Relaxed structures: Hf3ZrTi2N6

Films of Hf3ZrTi2N6 with (100) faces were cut to different thicknesses. Each has the bulk's composition, and bare surfaces. Indices refer to the conventional cell of the ordered crystal (C2/m). On the tetragonal axes of the simpler crystal in which Ti and Zr aren't told apart, (100) is of the type {112}. The in-plane lattice was held at the bulk's, and all atoms relaxed.

Hf3ZrTi2N6 (C2/m), relaxed in PBEsol (VASP):
{"group": "C2/m", "cell": {"a": 9.892, "b": 4.432, "c": 6.246, "beta": 108.34}, "sites": [["Hf", "2c", 0, 0, 0.5], ["Hf", "4i", 0.1662, 0.5, 0.8295], ["N", "2b", 0, 0.5, 0], ["N", "2d", 0, 0.5, 0.5], ["N", "4i", 0.1696, 0, 0.3401], ["N", "4i", 0.1709, 0, 0.8301], ["Ti", "4i", 0.1716, 0.5, 0.3407], ["Zr", "2a", 0, 0, 0]]}

The (100) surface of Hf3ZrTi2N6 (C2/m), 4.7 Å film, relaxed in r2SCAN (VASP):
12
Lattice="4.4581 0 0 0 6.2863 0 0 0 16.2245" pbc="T T F"
N 2.229 0.035 6.539
N 2.229 3.129 6.613
Hf 0 6.282 6.593
Ti 0 3.162 6.768
N 0 1.577 8.112
Hf 2.229 1.577 8.112
N 0 4.72 8.112
Zr 2.229 4.72 8.112
Ti 0 6.278 9.456
N 2.229 0.025 9.612
Hf 0 3.158 9.632
N 2.229 3.119 9.685

The (100) surface of Hf3ZrTi2N6 (C2/m), 4.7 Å film, relaxed in PBEsol (VASP):
12
Lattice="4.4319 0 0 0 6.2463 0 0 0 16.2245" pbc="T T F"
N 2.216 0.031 6.537
N 2.216 3.112 6.607
Hf 0 6.245 6.603
Ti 0 3.137 6.78
N 0 1.567 8.112
Hf 2.216 1.567 8.112
N 0 4.69 8.112
Zr 2.216 4.69 8.112
Ti 0 6.243 9.444
N 2.216 0.022 9.617
Hf 0 3.135 9.621
N 2.216 3.103 9.687

The (100) surface of Hf3ZrTi2N6 (C2/m), 9.4 Å film, relaxed in r2SCAN (VASP):
24
Lattice="4.4581 0 0 0 6.2863 0 0 0 20.9216" pbc="T T F"
Hf 0 0.01 6.634
N 2.229 0.032 6.552
N 2.229 3.124 6.599
Ti 0 3.146 6.761
Hf 2.229 1.578 8.04
Zr 2.229 4.714 7.997
N 0 1.548 8.089
N 0 4.749 8.082
Ti 0 0.023 9.616
N 2.229 0.043 9.712
Hf 0 3.126 9.676
N 2.229 3.117 9.721
N 0 1.545 11.21
Hf 2.229 4.748 11.245
N 0 4.757 11.2
Ti 2.229 1.565 11.305
N 2.229 0.039 12.833
N 2.229 3.125 12.84
Hf 0 0.01 12.882
Zr 0 3.16 12.925
Ti 2.229 4.728 14.16
Hf 2.229 1.578 14.288
N 0 4.75 14.322
N 0 1.556 14.37

The (100) surface of Hf3ZrTi2N6 (C2/m), 9.4 Å film, relaxed in PBEsol (VASP):
24
Lattice="4.4319 0 0 0 6.2463 0 0 0 20.9216" pbc="T T F"
N 2.216 0.027 6.563
N 2.216 3.11 6.613
Hf 0 0.008 6.655
Ti 0 3.127 6.796
Zr 2.216 4.687 8.03
N 0 1.538 8.101
Hf 2.216 1.566 8.063
N 0 4.717 8.095
Ti 0 0.021 9.624
N 2.216 0.049 9.719
Hf 0 3.108 9.681
N 2.216 3.091 9.728
N 0 1.529 11.202
N 0 4.733 11.193
Hf 2.216 4.716 11.241
Ti 2.216 1.556 11.298
N 2.216 0.039 12.82
N 2.216 3.107 12.826
Hf 0 0.011 12.859
Zr 0 3.137 12.891
Ti 2.216 4.697 14.126
Hf 2.216 1.569 14.267
N 0 4.714 14.308
N 0 1.551 14.359

The (100) surface of Hf3ZrTi2N6 (C2/m), 14.1 Å film, relaxed in r2SCAN (VASP):
36
Lattice="4.4581 0 0 0 6.2863 0 0 0 25.6188" pbc="T T F"
Hf 0 0.005 6.628
N 2.229 0.028 6.561
N 2.229 3.123 6.606
Ti 0 3.147 6.761
Hf 2.229 1.577 8.033
Zr 2.229 4.71 7.997
N 0 1.543 8.069
N 0 4.753 8.064
Ti 0 0.025 9.645
N 2.229 0.044 9.715
Hf 0 3.127 9.67
N 2.229 3.116 9.724
N 0 1.543 11.211
Hf 2.229 4.746 11.249
N 0 4.759 11.203
Ti 2.229 1.564 11.277
Hf 0 0.011 12.809
N 2.229 0.011 12.809
Zr 0 3.154 12.809
N 2.229 3.154 12.809
Ti 2.229 4.744 14.341
N 0 1.549 14.415
Hf 2.229 1.562 14.369
N 0 4.765 14.408
Hf 0 3.181 15.949
N 2.229 3.192 15.895
N 2.229 6.264 15.904
Ti 0 6.283 15.974
N 0 4.765 17.549
N 0 1.555 17.555
Zr 2.229 1.598 17.622
Hf 2.229 4.731 17.586
Ti 0 3.161 18.858
Hf 0 0.017 18.991
N 2.229 3.185 19.013
N 2.229 6.28 19.058

The (100) surface of Hf3ZrTi2N6 (C2/m), 14.1 Å film, relaxed in PBEsol (VASP):
36
Lattice="4.4319 0 0 0 6.2463 0 0 0 25.6188" pbc="T T F"
N 2.216 0.024 6.576
N 2.216 3.11 6.628
Hf 0 0.006 6.662
Ti 0 3.126 6.805
Zr 2.216 4.685 8.039
N 0 1.534 8.095
Hf 2.216 1.566 8.067
N 0 4.721 8.087
Ti 0 0.025 9.664
N 2.216 0.049 9.733
Hf 0 3.108 9.689
N 2.216 3.091 9.741
N 0 1.53 11.215
N 0 4.732 11.208
Ti 2.216 1.555 11.288
Hf 2.216 4.713 11.258
Hf 0 0.011 12.809
N 2.216 0.011 12.809
Zr 0 3.134 12.809
N 2.216 3.134 12.809
Ti 2.216 4.713 14.331
N 0 1.536 14.411
Hf 2.216 1.555 14.36
N 0 4.738 14.403
Hf 0 3.16 15.93
N 2.216 3.177 15.878
N 2.216 6.219 15.885
Ti 0 6.243 15.955
N 0 1.547 17.532
N 0 4.733 17.524
Zr 2.216 1.583 17.58
Hf 2.216 4.702 17.552
Ti 0 3.142 18.814
Hf 0 0.015 18.957
N 2.216 3.158 18.991
N 2.216 6.244 19.042
